Relaxed structures: Hf3Ti2S10

Sheets with different numbers of layers were taken from layered Hf3Ti2S10, stacked as in the bulk. Each sheet stands free in vacuum, and its atoms and in-plane lattice relaxed.

Hf3Ti2S10 (C2/m), relaxed in rVV10:
{"group": "C2/m", "cell": {"a": 13.171, "b": 3.588, "c": 13.666, "beta": 93.13}, "sites": [["Hf", "2b", 0, 0.5, 0], ["Hf", "4i", 0.1026, 0, 0.7937], ["S", "4i", 0.0386, 0.5, 0.6732], ["S", "4i", 0.0668, 0, 0.1203], ["S", "4i", 0.1376, 0, 0.4856], ["S", "4i", 0.169, 0.5, 0.9144], ["S", "4i", 0.2302, 0.5, 0.2925], ["Ti", "4i", 0.2059, 0.5, 0.5963]]}

A sheet of Hf3Ti2S10 (C2/m), 1 layer, relaxed in r2SCAN+D3(BJ):
15
Lattice="15.4516 -0.0018 0 -0.4095 3.5356 0 0 0 15.9454" pbc="T T F"
S 1.065 0.123 6.527
S 13.176 1.526 6.505
S 9.821 2.929 6.544
S 7.102 0.823 6.611
S 4.003 2.255 6.565
Ti 9.075 1.051 7.928
Hf 3.139 0.364 7.994
Hf -0.205 1.768 7.973
Ti 5.967 2.483 8.018
Hf 11.903 3.17 7.951
S 7.94 2.711 9.335
S 5.221 0.605 9.401
S 11.039 1.279 9.38
S 1.866 2.008 9.44
S 13.978 3.41 9.418

A sheet of Hf3Ti2S10 (C2/m), 1 layer, relaxed in rVV10:
15
Lattice="15.5948 -0.0026 0 -0.4135 3.57 0 0 0 15.9454" pbc="T T F"
S 1.073 0.124 6.508
S 13.298 1.54 6.49
S 4.045 2.277 6.55
S 9.912 2.957 6.524
S 7.165 0.83 6.596
Ti 9.154 1.06 7.913
Hf 3.169 0.367 7.989
Hf -0.207 1.785 7.973
Ti 6.028 2.507 8.032
Hf 12.012 3.2 7.957
S 8.017 2.737 9.349
S 5.269 0.61 9.421
S 11.137 1.29 9.396
S 14.108 3.443 9.437
S 1.884 2.027 9.455

A sheet of Hf3Ti2S10 (C2/m), 2 layers, relaxed in r2SCAN+D3(BJ):
30
Lattice="15.4369 -0.0018 0 -0.4091 3.5322 0 0 0 21.7472" pbc="T T F"
S 1.071 0.124 6.485
S 13.154 1.524 6.482
S 4.024 2.256 6.547
S 7.106 0.823 6.629
S 9.8 2.925 6.558
Hf -0.2 1.767 7.93
Hf 11.894 3.167 7.938
Hf 3.14 0.364 7.959
Ti 9.07 1.051 7.956
Ti 5.967 2.481 8.036
S 5.203 0.603 9.4
S 11.048 1.28 9.382
S 1.862 2.005 9.398
S 7.935 2.709 9.361
S 13.979 3.409 9.383
S 0.998 0.116 12.349
S 13.095 1.517 12.347
S 7.25 0.84 12.365
S 3.909 2.243 12.364
S 9.953 2.943 12.387
Ti 11.921 3.171 13.712
Hf 3.061 0.355 13.817
Ti 9.228 1.069 13.791
Hf 15.157 1.756 13.788
Hf 5.994 2.484 13.81
S 11.192 1.296 15.118
S 8.088 2.727 15.189
S 13.865 3.396 15.2
S 5.144 0.596 15.266
S 1.79 1.997 15.262

A sheet of Hf3Ti2S10 (C2/m), 2 layers, relaxed in rVV10:
30
Lattice="15.5901 -0.0026 0 -0.4134 3.5688 0 0 0 21.7472" pbc="T T F"
S 1.081 0.125 6.469
S 13.285 1.539 6.464
S 4.066 2.279 6.536
S 9.897 2.955 6.537
S 7.172 0.831 6.617
Ti 9.154 1.06 7.942
Hf -0.201 1.785 7.932
Hf 12.011 3.2 7.937
Hf 3.173 0.368 7.959
Ti 6.031 2.507 8.053
S 5.254 0.609 9.425
S 11.154 1.292 9.397
S 1.88 2.026 9.419
S 8.017 2.737 9.378
S 14.117 3.443 9.403
S 1.008 0.117 12.328
S 13.224 1.532 12.322
S 3.949 2.266 12.344
S 7.325 0.848 12.351
S 10.048 2.972 12.369
Ti 12.034 3.202 13.695
Hf 3.09 0.358 13.815
Ti 9.325 1.08 13.805
Hf 15.306 1.773 13.788
Hf 6.054 2.51 13.81
S 11.307 1.31 15.13
S 8.168 2.754 15.21
S 13.999 3.43 15.211
S 5.193 0.602 15.283
S 1.807 2.018 15.278
